Relaxed structures: Hg3Zn5S7Se

In Hg3Zn5S7Se, every Zn atom was replaced by Be, Mg or Cd. Each began in the structure of Hg3Zn5S7Se, and the atoms and the lattice relaxed within its symmetry.

Hg3Zn5S7Se (P3m1), relaxed in HSE06 (VASP):
{"group": "P3m1", "cell": {"a": 3.978, "c": 26.315}, "sites": [["Hg", "1a", 0, 0, 0.0018], ["Hg", "1a", 0, 0, 0.4968], ["Hg", "1b", "1/3", "2/3", 0.6329], ["S", "1a", 0, 0, 0.098], ["S", "1a", 0, 0, 0.3407], ["S", "1a", 0, 0, 0.5926], ["S", "1a", 0, 0, 0.8456], ["S", "1b", "1/3", "2/3", 0.7292], ["S", "1c", "2/3", "1/3", 0.457], ["S", "1c", "2/3", "1/3", 0.9619], ["Se", "1b", "1/3", "2/3", 0.2189], ["Zn", "1a", 0, 0, 0.2519], ["Zn", "1a", 0, 0, 0.7564], ["Zn", "1b", "1/3", "2/3", 0.1252], ["Zn", "1c", "2/3", "1/3", 0.368], ["Zn", "1c", "2/3", "1/3", 0.8729]]}

Hg3Zn5S7Se (P3m1), relaxed in PBEsol (VASP):
{"group": "P3m1", "cell": {"a": 3.931, "c": 26.125}, "sites": [["Hg", "1a", 0, 0, 0.0025], ["Hg", "1a", 0, 0, 0.4969], ["Hg", "1b", "1/3", "2/3", 0.634], ["S", "1a", 0, 0, 0.0985], ["S", "1a", 0, 0, 0.3403], ["S", "1a", 0, 0, 0.5923], ["S", "1a", 0, 0, 0.8457], ["S", "1b", "1/3", "2/3", 0.7301], ["S", "1c", "2/3", "1/3", 0.4558], ["S", "1c", "2/3", "1/3", 0.9612], ["Se", "1b", "1/3", "2/3", 0.2187], ["Zn", "1a", 0, 0, 0.2519], ["Zn", "1a", 0, 0, 0.757], ["Zn", "1b", "1/3", "2/3", 0.1252], ["Zn", "1c", "2/3", "1/3", 0.3673], ["Zn", "1c", "2/3", "1/3", 0.8727]]}

Hg3Zn5S7Se (P3m1), relaxed in AM05 (SIESTA):
{"group": "P3m1", "cell": {"a": 3.966, "c": 26.265}, "sites": [["Hg", "1a", 0, 0, 0.0016], ["Hg", "1a", 0, 0, 0.4965], ["Hg", "1b", "1/3", "2/3", 0.6335], ["S", "1a", 0, 0, 0.0979], ["S", "1a", 0, 0, 0.3409], ["S", "1a", 0, 0, 0.5926], ["S", "1a", 0, 0, 0.8459], ["S", "1b", "1/3", "2/3", 0.7297], ["S", "1c", "2/3", "1/3", 0.4567], ["S", "1c", "2/3", "1/3", 0.9616], ["Se", "1b", "1/3", "2/3", 0.2187], ["Zn", "1a", 0, 0, 0.2525], ["Zn", "1a", 0, 0, 0.757], ["Zn", "1b", "1/3", "2/3", 0.1248], ["Zn", "1c", "2/3", "1/3", 0.3676], ["Zn", "1c", "2/3", "1/3", 0.8726]]}

Hg3Be5S7Se (P3m1), relaxed in PBEsol (VASP):
{"group": "P3m1", "cell": {"a": 3.66, "c": 25.163}, "sites": [["Be", "1a", 0, 0, 0.2497], ["Be", "1a", 0, 0, 0.7655], ["Be", "1b", "1/3", "2/3", 0.131], ["Be", "1c", "2/3", "1/3", 0.3574], ["Be", "1c", "2/3", "1/3", 0.8736], ["Hg", "1a", 0, 0, 0.0087], ["Hg", "1a", 0, 0, 0.4924], ["Hg", "1b", "1/3", "2/3", 0.6429], ["S", "1a", 0, 0, 0.1063], ["S", "1a", 0, 0, 0.3317], ["S", "1a", 0, 0, 0.589], ["S", "1a", 0, 0, 0.8479], ["S", "1b", "1/3", "2/3", 0.7405], ["S", "1c", "2/3", "1/3", 0.4391], ["S", "1c", "2/3", "1/3", 0.9553], ["Se", "1b", "1/3", "2/3", 0.219]]}

Hg3Be5S7Se (P3m1), relaxed in r2SCAN (VASP):
{"group": "P3m1", "cell": {"a": 3.686, "c": 25.356}, "sites": [["Be", "1a", 0, 0, 0.2498], ["Be", "1a", 0, 0, 0.7658], ["Be", "1b", "1/3", "2/3", 0.1315], ["Be", "1c", "2/3", "1/3", 0.3577], ["Be", "1c", "2/3", "1/3", 0.874], ["Hg", "1a", 0, 0, 0.0087], ["Hg", "1a", 0, 0, 0.4924], ["Hg", "1b", "1/3", "2/3", 0.6428], ["S", "1a", 0, 0, 0.1062], ["S", "1a", 0, 0, 0.3314], ["S", "1a", 0, 0, 0.5888], ["S", "1a", 0, 0, 0.8477], ["S", "1b", "1/3", "2/3", 0.7403], ["S", "1c", "2/3", "1/3", 0.4389], ["S", "1c", "2/3", "1/3", 0.9552], ["Se", "1b", "1/3", "2/3", 0.2189]]}

Hg3Mg5S7Se (P3m1), relaxed in HSE06 (VASP):
{"group": "P3m1", "cell": {"a": 4.105, "c": 26.704}, "sites": [["Hg", "1a", 0, 0, 0.4989], ["Hg", "1a", 0, 0, 0.9993], ["Hg", "1b", "1/3", "2/3", 0.6297], ["Mg", "1a", 0, 0, 0.2525], ["Mg", "1a", 0, 0, 0.7523], ["Mg", "1b", "1/3", "2/3", 0.1219], ["Mg", "1c", "2/3", "1/3", 0.3724], ["Mg", "1c", "2/3", "1/3", 0.8723], ["S", "1a", 0, 0, 0.0951], ["S", "1a", 0, 0, 0.3443], ["S", "1a", 0, 0, 0.5946], ["S", "1a", 0, 0, 0.8442], ["S", "1b", "1/3", "2/3", 0.7256], ["S", "1c", "2/3", "1/3", 0.4643], ["S", "1c", "2/3", "1/3", 0.9642], ["Se", "1b", "1/3", "2/3", 0.2183]]}

Hg3Mg5S7Se (P3m1), relaxed in PBEsol (VASP):
{"group": "P3m1", "cell": {"a": 4.092, "c": 26.567}, "sites": [["Hg", "1a", 0, 0, 0.4993], ["Hg", "1a", 0, 0, 0.999], ["Hg", "1b", "1/3", "2/3", 0.6295], ["Mg", "1a", 0, 0, 0.2527], ["Mg", "1a", 0, 0, 0.7518], ["Mg", "1b", "1/3", "2/3", 0.1212], ["Mg", "1c", "2/3", "1/3", 0.3729], ["Mg", "1c", "2/3", "1/3", 0.8721], ["S", "1a", 0, 0, 0.0947], ["S", "1a", 0, 0, 0.3449], ["S", "1a", 0, 0, 0.5948], ["S", "1a", 0, 0, 0.8441], ["S", "1b", "1/3", "2/3", 0.7253], ["S", "1c", "2/3", "1/3", 0.4652], ["S", "1c", "2/3", "1/3", 0.9644], ["Se", "1b", "1/3", "2/3", 0.218]]}

Hg3Mg5S7Se (P3m1), relaxed in r2SCAN (VASP):
{"group": "P3m1", "cell": {"a": 4.101, "c": 26.743}, "sites": [["Hg", "1a", 0, 0, 0.499], ["Hg", "1a", 0, 0, 0.9997], ["Hg", "1b", "1/3", "2/3", 0.6302], ["Mg", "1a", 0, 0, 0.2524], ["Mg", "1a", 0, 0, 0.7526], ["Mg", "1b", "1/3", "2/3", 0.122], ["Mg", "1c", "2/3", "1/3", 0.372], ["Mg", "1c", "2/3", "1/3", 0.8723], ["S", "1a", 0, 0, 0.0955], ["S", "1a", 0, 0, 0.344], ["S", "1a", 0, 0, 0.5945], ["S", "1a", 0, 0, 0.8443], ["S", "1b", "1/3", "2/3", 0.7261], ["S", "1c", "2/3", "1/3", 0.4636], ["S", "1c", "2/3", "1/3", 0.9638], ["Se", "1b", "1/3", "2/3", 0.2182]]}

Hg3Cd5S7Se (P3m1), relaxed in HSE06 (VASP):
{"group": "P3m1", "cell": {"a": 4.2, "c": 27.407}, "sites": [["Cd", "1a", 0, 0, 0.2542], ["Cd", "1a", 0, 0, 0.7495], ["Cd", "1b", "1/3", "2/3", 0.1207], ["Cd", "1c", "2/3", "1/3", 0.3772], ["Cd", "1c", "2/3", "1/3", 0.8729], ["Hg", "1a", 0, 0, 0.5014], ["Hg", "1a", 0, 0, 0.9972], ["Hg", "1b", "1/3", "2/3", 0.6261], ["S", "1a", 0, 0, 0.0909], ["S", "1a", 0, 0, 0.3472], ["S", "1a", 0, 0, 0.5951], ["S", "1a", 0, 0, 0.8429], ["S", "1b", "1/3", "2/3", 0.7199], ["S", "1c", "2/3", "1/3", 0.4706], ["S", "1c", "2/3", "1/3", 0.9662], ["Se", "1b", "1/3", "2/3", 0.2179]]}

Hg3Cd5S7Se (P3m1), relaxed in PBEsol (VASP):
{"group": "P3m1", "cell": {"a": 4.163, "c": 27.17}, "sites": [["Cd", "1a", 0, 0, 0.2544], ["Cd", "1a", 0, 0, 0.7498], ["Cd", "1b", "1/3", "2/3", 0.1206], ["Cd", "1c", "2/3", "1/3", 0.377], ["Cd", "1c", "2/3", "1/3", 0.8727], ["Hg", "1a", 0, 0, 0.5013], ["Hg", "1a", 0, 0, 0.9972], ["Hg", "1b", "1/3", "2/3", 0.6263], ["S", "1a", 0, 0, 0.091], ["S", "1a", 0, 0, 0.3473], ["S", "1a", 0, 0, 0.595], ["S", "1a", 0, 0, 0.843], ["S", "1b", "1/3", "2/3", 0.7203], ["S", "1c", "2/3", "1/3", 0.4703], ["S", "1c", "2/3", "1/3", 0.966], ["Se", "1b", "1/3", "2/3", 0.2178]]}

Hg3Cd5S7Se (P3m1), relaxed in r2SCAN (VASP):
{"group": "P3m1", "cell": {"a": 4.199, "c": 27.396}, "sites": [["Cd", "1a", 0, 0, 0.2542], ["Cd", "1a", 0, 0, 0.7497], ["Cd", "1b", "1/3", "2/3", 0.1207], ["Cd", "1c", "2/3", "1/3", 0.3769], ["Cd", "1c", "2/3", "1/3", 0.8728], ["Hg", "1a", 0, 0, 0.5013], ["Hg", "1a", 0, 0, 0.9973], ["Hg", "1b", "1/3", "2/3", 0.6263], ["S", "1a", 0, 0, 0.0912], ["S", "1a", 0, 0, 0.3471], ["S", "1a", 0, 0, 0.5951], ["S", "1a", 0, 0, 0.843], ["S", "1b", "1/3", "2/3", 0.7203], ["S", "1c", "2/3", "1/3", 0.4702], ["S", "1c", "2/3", "1/3", 0.966], ["Se", "1b", "1/3", "2/3", 0.2178]]}

Hg3Cd5S7Se (P3m1), relaxed in AM05 (SIESTA):
{"group": "P3m1", "cell": {"a": 4.19, "c": 27.266}, "sites": [["Cd", "1a", 0, 0, 0.2544], ["Cd", "1a", 0, 0, 0.7501], ["Cd", "1b", "1/3", "2/3", 0.1206], ["Cd", "1c", "2/3", "1/3", 0.3768], ["Cd", "1c", "2/3", "1/3", 0.8728], ["Hg", "1a", 0, 0, 0.5006], ["Hg", "1a", 0, 0, 0.9969], ["Hg", "1b", "1/3", "2/3", 0.6262], ["S", "1a", 0, 0, 0.0912], ["S", "1a", 0, 0, 0.3474], ["S", "1a", 0, 0, 0.5949], ["S", "1a", 0, 0, 0.8434], ["S", "1b", "1/3", "2/3", 0.7203], ["S", "1c", "2/3", "1/3", 0.4703], ["S", "1c", "2/3", "1/3", 0.9662], ["Se", "1b", "1/3", "2/3", 0.218]]}

Hg3Cd5S7Se (P3m1), held on the lattice of Hg3Zn5S7Se, relaxed in HSE06 (VASP):
{"group": "P3m1", "cell": {"a": 3.978, "c": 26.315}, "sites": [["Cd", "1a", 0, 0, 0.2552], ["Cd", "1a", 0, 0, 0.7501], ["Cd", "1b", "1/3", "2/3", 0.1209], ["Cd", "1c", "2/3", "1/3", 0.3775], ["Cd", "1c", "2/3", "1/3", 0.8731], ["Hg", "1a", 0, 0, 0.502], ["Hg", "1a", 0, 0, 0.9977], ["Hg", "1b", "1/3", "2/3", 0.627], ["S", "1a", 0, 0, 0.0905], ["S", "1a", 0, 0, 0.347], ["S", "1a", 0, 0, 0.5947], ["S", "1a", 0, 0, 0.8425], ["S", "1b", "1/3", "2/3", 0.7198], ["S", "1c", "2/3", "1/3", 0.4699], ["S", "1c", "2/3", "1/3", 0.9655], ["Se", "1b", "1/3", "2/3", 0.2167]]}

Hg3Cd5S7Se (P3m1), held on the lattice of Hg3Zn5S7Se, relaxed in PBEsol (VASP):
{"group": "P3m1", "cell": {"a": 3.931, "c": 26.125}, "sites": [["Cd", "1a", 0, 0, 0.2555], ["Cd", "1a", 0, 0, 0.7505], ["Cd", "1b", "1/3", "2/3", 0.1209], ["Cd", "1c", "2/3", "1/3", 0.3774], ["Cd", "1c", "2/3", "1/3", 0.873], ["Hg", "1a", 0, 0, 0.5022], ["Hg", "1a", 0, 0, 0.998], ["Hg", "1b", "1/3", "2/3", 0.6275], ["S", "1a", 0, 0, 0.0904], ["S", "1a", 0, 0, 0.3469], ["S", "1a", 0, 0, 0.5945], ["S", "1a", 0, 0, 0.8425], ["S", "1b", "1/3", "2/3", 0.7201], ["S", "1c", "2/3", "1/3", 0.4693], ["S", "1c", "2/3", "1/3", 0.965], ["Se", "1b", "1/3", "2/3", 0.2163]]}

Hg3Cd5S7Se (P3m1), held on the lattice of Hg3Zn5S7Se, relaxed in r2SCAN (VASP):
{"group": "P3m1", "cell": {"a": 3.952, "c": 26.334}, "sites": [["Cd", "1a", 0, 0, 0.2554], ["Cd", "1a", 0, 0, 0.7506], ["Cd", "1b", "1/3", "2/3", 0.1211], ["Cd", "1c", "2/3", "1/3", 0.3775], ["Cd", "1c", "2/3", "1/3", 0.8732], ["Hg", "1a", 0, 0, 0.5023], ["Hg", "1a", 0, 0, 0.9982], ["Hg", "1b", "1/3", "2/3", 0.6276], ["S", "1a", 0, 0, 0.0904], ["S", "1a", 0, 0, 0.3466], ["S", "1a", 0, 0, 0.5944], ["S", "1a", 0, 0, 0.8423], ["S", "1b", "1/3", "2/3", 0.7199], ["S", "1c", "2/3", "1/3", 0.4692], ["S", "1c", "2/3", "1/3", 0.9649], ["Se", "1b", "1/3", "2/3", 0.2163]]}
